Magnetic moments of Lu3Ni11B4 (P6/mmm)

The starting structure is that of Lu3Co11B4 (P6/mmm), with Co replaced by Ni.

VASP relaxed the atoms and the lattice in PBE, with PBE PAW potentials (B, Ni_pv, Lu_3), a 520 eV cutoff, Gaussian smearing of 0.1 eV and 6×6×3 k-points along the computed cell's own vectors. The spins are collinear and spin–orbit coupling is left out, so no moment has an orbital part. An atom's moment is the part within a sphere round it, so the atoms' moments needn't add up to the cell's.

Computing times, on virtual CPUs of a shared Intel Xeon server
Method | k-points | Work | Runs | Total CPU time
PBE (VASP) | 6×6×3 | 1 cell of 18 atoms, relaxed | 5 | 2.5 h
A total includes any relaxation, mostly from another method's geometry, and further runs for band edges, spin states, other properties or references, whose cells and meshes can differ.

The PBE formation energy is against the pure elements, each relaxed by the same method, and has no fitted corrections. In a test on known compounds, such values lay typically 0.05 eV per atom from measured enthalpies, and over 0.18 in one case of ten. It doesn't show whether the crystal is stable against other compounds.

Property | Method and value
Net spin moment of the 18-atom cell | PBE gives 0.00 μB
Formation energy | PBE gives −0.513 eV/atom
Volume | PBE gives 11.65 Å³ per atom

In PBE the state given has no atom with a moment of 0.1 μB or more, and no gap or one of under 0.1 eV. Its spins started with sizes of 1.5 μB on Ni. The crystal was first relaxed from a start with parallel spins, and two other patterns of signs were then tried at that geometry. Both ended with much the same moments as the first. An order that wasn't tried may lie lower. The relaxation kept the symmetry of the atoms and their starting spins. Any distortions of under 0.02 Å were then averaged out.

The crystal is hexagonal (P6/mmm). Its 18-atom cell in POSCAR format:
Lu3Ni11B4
1.0
4.9052 0 0
-2.4526 4.248 0
0 0 10.0622
B Ni Lu
4 11 3
Direct
0.6667 0.3333 0.6534
0.3333 0.6667 0.6534
0.3333 0.6667 0.3466
0.6667 0.3333 0.3466
0.6667 0.3333 0
0.3333 0.6667 0
0.5 0.5 0.5
0.5 0 0.5
0 0.5 0.5
0.5 0.5 0.7992
0.5 0 0.7992
0 0.5 0.7992
0.5 0.5 0.2008
0.5 0 0.2008
0 0.5 0.2008
0 0 0
0 0 0.6621
0 0 0.3379

Spin moments in μB, in the same order of atoms:
PBE: 0.00 0.00 0.00 0.00 0.00 0.00 0.00 0.00 0.00 0.00 0.00 0.00 0.00 0.00 0.00 0.00 0.00 0.00